Trigonal Hg4ZnSe5 from first principles

The starting structure is that of Hg4ZnTe5 (R3m), with Te replaced by Se.

How was it computed?
Structure relaxed by PBEsol in the program Quantum ESPRESSO. Relaxed separately: the machine-learned potential PET-OMat-S.

Computing times, on virtual CPUs of a shared server
Method | k-points | One run
PBEsol (Quantum ESPRESSO) | 7×7×7 | 5.1 min on 16 CPUs
LAK (VASP) | 7×7×7 | not given
PET-OMat-S | n/a | under 1 s on 1 CPU
One run is the wall time to compute the 10-atom cell from scratch, at fixed geometry with those k-points, plus any analysis of its bands, orbitals and charges, which differs between methods.

Where are the atoms?
data_Hg4ZnSe5
_symmetry_space_group_name_H-M 'R3m'
_symmetry_Int_Tables_number 160
_cell_length_a 4.264
_cell_length_b 4.264
_cell_length_c 52.489
_cell_angle_alpha 90
_cell_angle_beta 90
_cell_angle_gamma 120
loop_
_atom_site_label
_atom_site_fract_x
_atom_site_fract_y
_atom_site_fract_z
Zn1 0 0 0.4004
Se1 0 0 0.9523
Se2 0 0 0.5504
Se3 0 0 0.1485
Se4 0 0 0.7462
Se5 0 0 0.354
Hg1 0 0 0.0025
Hg2 0 0 0.6007
Hg3 0 0 0.1987
Hg4 0 0 0.7966

Zn has 4 Se at 2.44 to 2.55 Å; Hg has 4 Se at 2.64 to 2.65 Å.

What does the calculation predict?
Method | Formation energy (eV/atom) | Volume per atom (Å³) | Bulk modulus (GPa)
PBEsol | −0.267 | 27.54 | n/a
PET-OMat-S | −0.277 | 29.34 | 43

It has no band gap in PBEsol.

What is known of its stability?
At 0 K, PET-OMat-S finds no imaginary vibration in a supercell of 40 atoms.